Relaxed structures: Co2NiAl5

Hydrostatic pressure was applied to Co2NiAl5. The atoms and the lattice relaxed at each pressure.

Co2NiAl5 (R-3m), spin-polarized, relaxed in PBEsol (VASP):
{"group": "R-3m", "cell": {"a": 2.707, "c": 51.238}, "sites": [["Al", "3a", 0, 0, 0], ["Al", "6c", 0, 0, 0.2401], ["Al", "6c", 0, 0, 0.3802], ["Co", "6c", 0, 0, 0.1302], ["Ni", "3b", 0, 0, 0.5]]}

Co2NiAl5 (R-3m), at 1.5 GPa, spin-polarized, relaxed in PBEsol (VASP):
{"group": "R-3m", "cell": {"a": 2.695, "c": 51.017}, "sites": [["Al", "3a", 0, 0, 0], ["Al", "6c", 0, 0, 0.2403], ["Al", "6c", 0, 0, 0.3801], ["Co", "6c", 0, 0, 0.1301], ["Ni", "3b", 0, 0, 0.5]]}

Co2NiAl5 (R-3m), at 3 GPa, spin-polarized, relaxed in PBEsol (VASP):
{"group": "R-3m", "cell": {"a": 2.685, "c": 50.813}, "sites": [["Al", "3a", 0, 0, 0], ["Al", "6c", 0, 0, 0.2404], ["Al", "6c", 0, 0, 0.38], ["Co", "6c", 0, 0, 0.13], ["Ni", "3b", 0, 0, 0.5]]}

Co2NiAl5 (R-3m), at 4.5 GPa, spin-polarized, relaxed in PBEsol (VASP):
{"group": "R-3m", "cell": {"a": 2.674, "c": 50.622}, "sites": [["Al", "3a", 0, 0, 0], ["Al", "6c", 0, 0, 0.2406], ["Al", "6c", 0, 0, 0.3799], ["Co", "6c", 0, 0, 0.1299], ["Ni", "3b", 0, 0, 0.5]]}
